Relaxed structures: Ag5Sn2

In Ag5Sn2, one Ag atom in 20 (next to 8 Ag and 4 Sn) was replaced by Zn or Au. All runs used one cell of 28 atoms, in which the atoms and the lattice relaxed.

Ag5Sn2 (P-1), relaxed in r2SCAN:
{"group": "P-1", "cell": {"a": 5.208, "b": 7.245, "c": 7.705, "alpha": 86.3, "beta": 89.85, "gamma": 69.1}, "sites": [["Ag", "2i", 0.0068, 0.2989, 0.0349], ["Ag", "2i", 0.1174, 0.4234, 0.6856], ["Ag", "2i", 0.1605, 0.9998, 0.7504], ["Ag", "2i", 0.3057, 0.7013, 0.465], ["Ag", "2i", 0.4592, 0.4233, 0.1864], ["Sn", "2i", 0.2474, 0.1635, 0.3934], ["Sn", "2i", 0.4127, 0.8349, 0.1061]]}

Ag5Sn2 (P-1), relaxed in PBEsol:
{"group": "P-1", "cell": {"a": 5.15, "b": 7.139, "c": 7.631, "alpha": 86.05, "beta": 89.84, "gamma": 69.06}, "sites": [["Ag", "2i", 0.0109, 0.2978, 0.0358], ["Ag", "2i", 0.1179, 0.4224, 0.6855], ["Ag", "2i", 0.1651, 0.9996, 0.7503], ["Ag", "2i", 0.3087, 0.7023, 0.4643], ["Ag", "2i", 0.4597, 0.4225, 0.186], ["Sn", "2i", 0.2427, 0.1637, 0.394], ["Sn", "2i", 0.4077, 0.8353, 0.1057]]}

Ag5Sn2 (P-1), relaxed in HSE06:
{"group": "P-1", "cell": {"a": 5.244, "b": 7.255, "c": 7.743, "alpha": 86.16, "beta": 89.81, "gamma": 68.96}, "sites": [["Ag", "2i", 0.0098, 0.2952, 0.0349], ["Ag", "2i", 0.1174, 0.4241, 0.6848], ["Ag", "2i", 0.164, 0.9999, 0.7506], ["Ag", "2i", 0.3052, 0.7052, 0.465], ["Ag", "2i", 0.4584, 0.4239, 0.186], ["Sn", "2i", 0.2477, 0.1624, 0.3933], ["Sn", "2i", 0.4129, 0.8354, 0.106]]}

Ag5Sn2 (P-1), relaxed in HSE12s:
{"group": "P-1", "cell": {"a": 5.257, "b": 7.264, "c": 7.762, "alpha": 86.2, "beta": 89.81, "gamma": 68.92}, "sites": [["Ag", "2i", 0.0095, 0.2948, 0.0345], ["Ag", "2i", 0.1172, 0.4249, 0.6845], ["Ag", "2i", 0.163, 0.0001, 0.7506], ["Ag", "2i", 0.3047, 0.7057, 0.4653], ["Ag", "2i", 0.4579, 0.4245, 0.1859], ["Sn", "2i", 0.2492, 0.1615, 0.3933], ["Sn", "2i", 0.4141, 0.8359, 0.1059]]}

Zn substituting for Ag (next to 8 Ag and 4 Sn) in Ag5Sn2 (P-1), 1 in 20, relaxed in r2SCAN:
28
Lattice="-6.7552 -2.615 -0.0066 0.5539 5.2101 -7.6637 0.5464 -5.2307 -7.678" pbc="T T T"
Ag -1.881 -1.752 -13.913
Ag 0.964 -0.857 -13.437
Ag -3.917 -1.808 -11.78
Ag -1.247 -0.819 -11.236
Sn -4.922 -4.347 -10.703
Sn -4.874 0.919 -10.697
Ag -2.16 -3.496 -10.092
Ag -2.122 1.721 -10.078
Ag 0.68 0.825 -9.579
Ag -3.267 -0.891 -9.094
Sn -0.514 -1.744 -8.478
Sn -0.506 3.485 -8.461
Ag -4.179 -3.434 -7.96
Ag -4.174 1.773 -7.928
Ag -1.521 -4.432 -7.418
Ag -1.499 0.795 -7.397
Sn -5.154 -6.109 -6.895
Sn -5.168 -0.924 -6.821
Ag -2.407 -1.738 -6.237
Ag -6.341 -3.437 -5.739
Ag -3.535 -4.324 -5.272
Ag -3.524 0.855 -5.243
Sn -0.746 -3.537 -4.666
Sn -0.779 1.719 -4.644
Zn -4.221 -1.828 -4.109
Ag -1.729 -0.814 -3.558
Ag -6.615 -1.781 -1.936
Ag -3.811 -0.917 -1.505

Zn substituting for Ag (next to 8 Ag and 4 Sn) in Ag5Sn2 (P-1), 1 in 20, relaxed in PBEsol:
28
Lattice="-6.663 -2.583 0.0023 0.5543 5.1515 -7.5871 0.5488 -5.1663 -7.5974" pbc="T T T"
Ag -1.834 -1.72 -13.773
Ag 0.965 -0.858 -13.291
Ag -3.848 -1.773 -11.662
Ag -1.209 -0.819 -11.114
Sn -4.835 -4.271 -10.581
Sn -4.803 0.904 -10.58
Ag -2.108 -3.459 -9.985
Ag -2.085 1.7 -9.973
Ag 0.684 0.832 -9.49
Ag -3.213 -0.886 -8.992
Sn -0.498 -1.698 -8.391
Sn -0.49 3.468 -8.376
Ag -4.116 -3.408 -7.869
Ag -4.113 1.744 -7.849
Ag -1.476 -4.356 -7.33
Ag -1.463 0.806 -7.314
Sn -5.077 -6.053 -6.814
Sn -5.095 -0.924 -6.761
Ag -2.366 -1.709 -6.175
Ag -6.249 -3.408 -5.67
Ag -3.49 -4.267 -5.204
Ag -3.479 0.844 -5.185
Sn -0.743 -3.505 -4.614
Sn -0.767 1.692 -4.597
Zn -4.168 -1.789 -4.056
Ag -1.692 -0.815 -3.518
Ag -6.512 -1.739 -1.918
Ag -3.757 -0.901 -1.47

Zn substituting for Ag (next to 8 Ag and 4 Sn) in Ag5Sn2 (P-1), 1 in 20, relaxed in HSE06:
28
Lattice="-6.7547 -2.6324 -0.0079 0.5518 5.2463 -7.6974 0.5493 -5.277 -7.7182" pbc="T T T"
Ag -1.885 -1.778 -13.987
Ag 0.961 -0.894 -13.498
Ag -3.932 -1.822 -11.839
Ag -1.213 -0.841 -11.291
Sn -4.925 -4.375 -10.751
Sn -4.887 0.901 -10.742
Ag -2.154 -3.526 -10.146
Ag -2.134 1.734 -10.129
Ag 0.682 0.847 -9.626
Ag -3.251 -0.902 -9.134
Sn -0.502 -1.76 -8.515
Sn -0.505 3.512 -8.506
Ag -4.197 -3.472 -7.995
Ag -4.198 1.78 -7.969
Ag -1.485 -4.461 -7.455
Ag -1.473 0.804 -7.433
Sn -5.164 -6.166 -6.929
Sn -5.176 -0.929 -6.867
Ag -2.416 -1.758 -6.268
Ag -6.336 -3.484 -5.764
Ag -3.529 -4.374 -5.295
Ag -3.522 0.856 -5.268
Sn -0.746 -3.565 -4.691
Sn -0.771 1.726 -4.674
Zn -4.272 -1.828 -4.122
Ag -1.713 -0.829 -3.578
Ag -6.604 -1.773 -1.963
Ag -3.803 -0.909 -1.497

Au substituting for Ag (next to 8 Ag and 4 Sn) in Ag5Sn2 (P-1), 1 in 20, relaxed in r2SCAN:
28
Lattice="-6.7802 -2.6094 -0.0193 0.543 5.1948 -7.677 0.5309 -5.2116 -7.6893" pbc="T T T"
Ag -1.903 -1.728 -13.948
Ag 0.931 -0.853 -13.454
Ag -3.949 -1.791 -11.802
Ag -1.254 -0.827 -11.269
Sn -4.907 -4.356 -10.749
Sn -4.908 0.911 -10.705
Ag -2.175 -3.493 -10.113
Ag -2.142 1.699 -10.093
Ag 0.668 0.822 -9.595
Ag -3.276 -0.892 -9.117
Sn -0.518 -1.723 -8.514
Sn -0.503 3.477 -8.496
Ag -4.205 -3.429 -7.987
Ag -4.199 1.763 -7.948
Ag -1.522 -4.401 -7.433
Ag -1.508 0.805 -7.411
Sn -5.182 -6.095 -6.893
Sn -5.178 -0.92 -6.847
Ag -2.42 -1.736 -6.269
Ag 0.385 -0.863 -5.771
Ag -3.532 -4.321 -5.291
Ag -3.533 0.892 -5.28
Sn -0.756 -3.503 -4.664
Sn -0.782 1.704 -4.66
Au -4.482 -1.805 -4.13
Ag -1.784 -0.82 -3.581
Ag 0.111 0.841 -1.901
Ag -3.804 -0.906 -1.439

Au substituting for Ag (next to 8 Ag and 4 Sn) in Ag5Sn2 (P-1), 1 in 20, relaxed in PBEsol:
28
Lattice="-6.6797 -2.5846 0.0013 0.5603 5.1395 -7.6008 0.5454 -5.1601 -7.6157" pbc="T T T"
Ag -1.823 -1.717 -13.804
Ag 0.961 -0.865 -13.322
Ag -3.852 -1.764 -11.681
Ag -1.187 -0.84 -11.146
Sn -4.806 -4.283 -10.624
Sn -4.808 0.907 -10.592
Ag -2.102 -3.465 -10.007
Ag -2.08 1.676 -9.99
Ag 0.69 0.831 -9.504
Ag -3.202 -0.89 -9.019
Sn -0.485 -1.688 -8.422
Sn -0.474 3.457 -8.405
Ag -4.121 -3.412 -7.897
Ag -4.115 1.729 -7.864
Ag -1.47 -4.344 -7.345
Ag -1.455 0.809 -7.326
Sn -5.087 -6.058 -6.811
Sn -5.08 -0.926 -6.782
Ag -2.364 -1.717 -6.202
Ag 0.402 -0.87 -5.717
Ag -3.475 -4.28 -5.223
Ag -3.471 0.878 -5.212
Sn -0.744 -3.487 -4.613
Sn -0.751 1.662 -4.603
Au -4.408 -1.767 -4.08
Ag -1.739 -0.83 -3.534
Ag 0.123 0.846 -1.881
Ag -3.751 -0.895 -1.41

Au substituting for Ag (next to 8 Ag and 4 Sn) in Ag5Sn2 (P-1), 1 in 20, relaxed in HSE06:
28
Lattice="-6.7745 -2.6296 -0.0062 0.5563 5.2384 -7.7109 0.5455 -5.2523 -7.7211" pbc="T T T"
Ag -1.876 -1.742 -14.005
Ag 0.956 -0.876 -13.507
Ag -3.942 -1.798 -11.846
Ag -1.196 -0.836 -11.311
Sn -4.885 -4.385 -10.785
Sn -4.896 0.922 -10.74
Ag -2.153 -3.516 -10.151
Ag -2.134 1.724 -10.142
Ag 0.685 0.853 -9.637
Ag -3.249 -0.893 -9.146
Sn -0.493 -1.738 -8.546
Sn -0.482 3.509 -8.53
Ag -4.213 -3.463 -8.014
Ag -4.209 1.772 -7.971
Ag -1.479 -4.43 -7.458
Ag -1.463 0.821 -7.443
Sn -5.169 -6.143 -6.91
Sn -5.163 -0.926 -6.868
Ag -2.414 -1.75 -6.29
Ag 0.4 -0.886 -5.797
Ag -3.517 -4.349 -5.297
Ag -3.516 0.891 -5.29
Sn -0.74 -3.527 -4.682
Sn -0.761 1.712 -4.676
Au -4.513 -1.813 -4.14
Ag -1.767 -0.835 -3.591
Ag 0.119 0.864 -1.912
Ag -3.8 -0.913 -1.438

Au substituting for Ag (next to 8 Ag and 4 Sn) in Ag5Sn2 (P-1), 1 in 20, relaxed in HSE12s:
28
Lattice="-6.7758 -2.6322 -0.0075 0.5545 5.2446 -7.7376 0.5461 -5.2624 -7.7502" pbc="T T T"
Ag -1.88 -1.748 -14.055
Ag 0.959 -0.878 -13.564
Ag -3.944 -1.803 -11.889
Ag -1.191 -0.839 -11.353
Sn -4.896 -4.396 -10.825
Sn -4.904 0.919 -10.778
Ag -2.159 -3.522 -10.193
Ag -2.141 1.726 -10.183
Ag 0.68 0.849 -9.669
Ag -3.246 -0.895 -9.181
Sn -0.491 -1.75 -8.573
Sn -0.483 3.505 -8.561
Ag -4.216 -3.468 -8.042
Ag -4.214 1.776 -7.996
Ag -1.477 -4.439 -7.489
Ag -1.462 0.818 -7.471
Sn -5.169 -6.144 -6.939
Sn -5.169 -0.922 -6.897
Ag -2.42 -1.756 -6.31
Ag 0.4 -0.885 -5.813
Ag -3.511 -4.355 -5.313
Ag -3.513 0.889 -5.306
Sn -0.727 -3.531 -4.7
Sn -0.754 1.719 -4.694
Au -4.522 -1.816 -4.154
Ag -1.769 -0.838 -3.606
Ag 0.117 0.86 -1.919
Ag -3.798 -0.913 -1.445
